Relaxed structures from a DFT study of F on O's site in Al2O3 (R-3c)

They can include metastable forms and reference structures, such as a clean host or a free molecule. Learned potentials proposed many of the starting structures, and made any amorphous part.

A periodic cell (Al32FO47, charge +1), relaxed in DD-RSH-CAM:
80
Lattice="-4.7595 -8.2436 0 -9.5189 0 0 -4.7595 -2.7479 -8.6638" pbc="T T T"
Al -14.267 -8.232 -8.428
Al -9.522 -8.242 -8.425
Al -11.897 -4.117 -8.417
Al -7.159 -4.129 -8.442
O -13.36 -9.611 -7.583
O -8.585 -9.629 -7.558
O -11.166 -8.363 -7.573
O -15.927 -8.327 -7.602
O -8.79 -6.755 -7.584
O -13.547 -6.739 -7.576
O -10.974 -5.493 -7.579
O -6.206 -5.472 -7.578
O -13.543 -4.2 -7.552
O -8.796 -4.236 -7.582
O -11.172 -2.616 -7.573
O -6.45 -2.632 -7.601
Al -4.847 -2.738 -6.815
Al -11.892 -6.869 -6.741
Al -7.135 -6.833 -6.745
Al -9.51 -2.752 -6.742
Al -11.911 -9.609 -6.26
Al -16.584 -9.525 -6.343
Al -9.519 -5.502 -6.264
Al -14.262 -5.49 -6.249
O -10.203 -9.77 -5.424
O -15.008 -9.727 -5.424
O -12.622 -8.132 -5.411
O -7.852 -8.144 -5.428
O -15.198 -6.863 -5.418
O -10.439 -6.88 -5.414
O -12.61 -5.601 -5.405
O -7.862 -5.613 -5.422
O -10.249 -4.017 -5.409
O -5.445 -3.974 -5.407
F -12.707 -2.749 -5.421
O -8.06 -2.75 -5.416
Al -9.502 -8.251 -4.583
Al -14.278 -8.239 -4.569
Al -7.152 -4.134 -4.572
Al -11.825 -4.218 -4.49
Al -11.895 -6.909 -4.088
Al -7.132 -6.872 -4.092
Al -9.51 -2.746 -4.09
Al -4.85 -2.76 -4.014
O -10.965 -8.269 -3.254
O -6.214 -8.248 -3.255
O -8.786 -7 -3.256
O -6.408 -5.376 -3.259
O -8.601 -4.13 -3.251
O -3.826 -4.11 -3.277
O -11.173 -2.88 -3.261
O -8.798 -1.259 -3.25
O -4.025 -1.296 -3.28
O -13.549 -6.984 -3.248
O -11.169 -5.412 -3.229
O -6.451 -2.863 -3.23
Al -9.507 -5.509 -2.405
Al -4.762 -5.499 -2.408
Al -7.16 -1.368 -2.388
Al -2.378 -1.381 -2.415
Al -9.522 -8.25 -1.929
Al -14.288 -8.244 -1.929
Al -11.894 -4.121 -1.89
Al -7.15 -4.122 -1.916
O -12.63 -8.357 -1.084
O -7.873 -8.367 -1.098
O -10.244 -6.76 -1.09
O -5.488 -6.761 -1.078
O -12.828 -5.498 -1.085
O -8.066 -5.497 -1.084
O -10.243 -4.236 -1.079
O -5.487 -4.235 -1.091
O -7.874 -2.63 -1.07
O -3.112 -2.64 -1.085
O -10.448 -1.376 -1.086
O -5.688 -1.375 -1.083
Al -11.894 -6.873 -0.278
Al -7.149 -6.872 -0.253
Al -9.522 -2.744 -0.24
Al -4.768 -2.75 -0.239

A periodic cell (Al32FO47, charge -1), relaxed in DD-RSH-CAM:
80
Lattice="-4.7595 -8.2436 0 -9.5189 0 0 -4.7595 -2.7479 -8.6638" pbc="T T T"
Al -9.52 -8.253 -8.423
Al -14.27 -8.245 -8.44
Al -11.918 -4.125 -8.425
Al -7.146 -4.12 -8.436
O -13.593 -4.299 -7.657
O -13.327 -9.622 -7.611
O -8.576 -9.611 -7.567
O -11.163 -8.361 -7.58
O -15.935 -8.312 -7.608
O -13.56 -6.785 -7.582
O -8.826 -6.741 -7.6
O -11.003 -5.493 -7.571
O -6.247 -5.51 -7.602
O -8.812 -4.227 -7.58
O -11.176 -2.608 -7.577
O -6.398 -2.64 -7.571
Al -11.92 -6.894 -6.727
Al -7.188 -6.82 -6.748
Al -4.714 -2.829 -6.702
Al -9.507 -2.721 -6.74
Al -11.885 -9.643 -6.255
Al -16.565 -9.468 -6.321
Al -14.318 -5.507 -6.269
Al -9.574 -5.471 -6.253
O -14.856 -9.647 -5.51
O -7.896 -8.037 -5.459
O -10.251 -9.732 -5.387
O -12.596 -8.144 -5.416
O -15.223 -6.868 -5.416
O -10.451 -6.861 -5.409
O -12.661 -5.673 -5.428
O -7.932 -5.599 -5.421
O -5.652 -4.097 -5.435
O -10.331 -3.961 -5.428
O -8.081 -2.764 -5.418
Al -12.159 -3.973 -4.881
F -12.152 -2.032 -4.867
Al -14.242 -8.227 -4.585
Al -9.528 -8.239 -4.562
Al -7.215 -4.148 -4.578
Al -7.147 -6.878 -4.104
Al -11.888 -6.831 -4.077
Al -9.565 -2.752 -4.08
Al -4.85 -2.786 -4.12
O -6.228 -8.256 -3.262
O -13.563 -6.982 -3.253
O -8.613 -4.139 -3.26
O -3.854 -4.111 -3.263
O -10.996 -8.239 -3.238
O -8.795 -6.994 -3.248
O -11.166 -5.425 -3.2
O -6.434 -5.401 -3.238
O -6.449 -2.872 -3.246
O -8.797 -1.257 -3.247
O -4.096 -1.261 -3.206
O -11.079 -2.871 -3.093
Al -9.536 -5.514 -2.412
Al -4.766 -5.494 -2.41
Al -7.157 -1.376 -2.406
Al -2.395 -1.399 -2.419
Al -11.874 -4.135 -1.999
Al -14.3 -8.255 -1.934
Al -9.529 -8.265 -1.921
Al -7.153 -4.135 -1.936
O -12.642 -8.362 -1.082
O -7.874 -8.36 -1.077
O -10.247 -6.78 -1.067
O -5.488 -6.764 -1.083
O -12.836 -5.497 -1.092
O -8.06 -5.509 -1.091
O -10.237 -4.268 -1.068
O -5.502 -4.243 -1.089
O -7.881 -2.652 -1.105
O -3.126 -2.644 -1.084
O -10.456 -1.359 -1.068
O -5.71 -1.383 -1.067
Al -11.913 -6.869 -0.26
Al -9.537 -2.763 -0.265
Al -7.136 -6.878 -0.238
Al -4.764 -2.756 -0.246

A periodic cell (Al32FO47, net moment 1 μB), relaxed in DD-RSH-CAM:
80
Lattice="-4.7595 -8.2436 0 -9.5189 0 0 -4.7595 -2.7479 -8.6638" pbc="T T T"
Al -14.267 -8.23 -8.43
Al -9.52 -8.235 -8.428
Al -11.895 -4.115 -8.416
Al -7.154 -4.124 -8.444
O -13.356 -9.607 -7.589
O -8.582 -9.618 -7.578
O -11.169 -8.358 -7.583
O -15.923 -8.321 -7.604
O -13.545 -6.74 -7.583
O -8.786 -6.746 -7.592
O -10.97 -5.492 -7.584
O -6.205 -5.473 -7.587
O -13.546 -4.207 -7.569
O -8.793 -4.233 -7.59
O -11.161 -2.61 -7.589
O -6.447 -2.627 -7.607
Al -4.839 -2.732 -6.82
Al -11.89 -6.866 -6.744
Al -7.133 -6.83 -6.746
Al -9.507 -2.75 -6.747
Al -11.91 -9.608 -6.259
Al -16.582 -9.522 -6.34
Al -14.258 -5.485 -6.25
Al -9.516 -5.501 -6.265
O -10.212 -9.76 -5.427
O -14.99 -9.72 -5.429
O -12.621 -8.129 -5.416
O -7.849 -8.127 -5.432
O -15.195 -6.857 -5.42
O -10.436 -6.879 -5.418
O -12.607 -5.613 -5.407
O -7.861 -5.608 -5.425
O -10.232 -4.017 -5.41
O -5.455 -3.979 -5.412
F -12.675 -2.741 -5.416
O -8.06 -2.747 -5.42
Al -9.499 -8.251 -4.589
Al -14.275 -8.235 -4.575
Al -7.151 -4.129 -4.579
Al -11.823 -4.212 -4.503
Al -11.893 -6.905 -4.092
Al -7.132 -6.871 -4.097
Al -9.508 -2.742 -4.094
Al -4.839 -2.761 -4.021
O -10.964 -8.261 -3.254
O -6.211 -8.243 -3.256
O -8.784 -6.993 -3.256
O -6.413 -5.377 -3.256
O -8.598 -4.127 -3.251
O -3.822 -4.115 -3.264
O -8.795 -1.256 -3.25
O -4.028 -1.283 -3.271
O -13.547 -6.986 -3.248
O -11.165 -5.409 -3.235
O -11.159 -2.88 -3.249
O -6.447 -2.862 -3.232
Al -9.507 -5.506 -2.409
Al -4.761 -5.5 -2.413
Al -7.154 -1.367 -2.395
Al -2.376 -1.378 -2.425
Al -14.285 -8.243 -1.932
Al -9.519 -8.246 -1.931
Al -11.893 -4.119 -1.896
Al -7.146 -4.119 -1.921
O -12.628 -8.357 -1.09
O -7.868 -8.362 -1.099
O -10.24 -6.755 -1.093
O -5.488 -6.757 -1.086
O -12.825 -5.495 -1.087
O -8.064 -5.494 -1.088
O -10.239 -4.235 -1.082
O -5.486 -4.235 -1.091
O -7.871 -2.629 -1.077
O -3.106 -2.633 -1.087
O -10.448 -1.373 -1.09
O -5.687 -1.373 -1.086
Al -11.893 -6.872 -0.281
Al -7.146 -6.868 -0.255
Al -9.519 -2.742 -0.244
Al -4.765 -2.745 -0.246
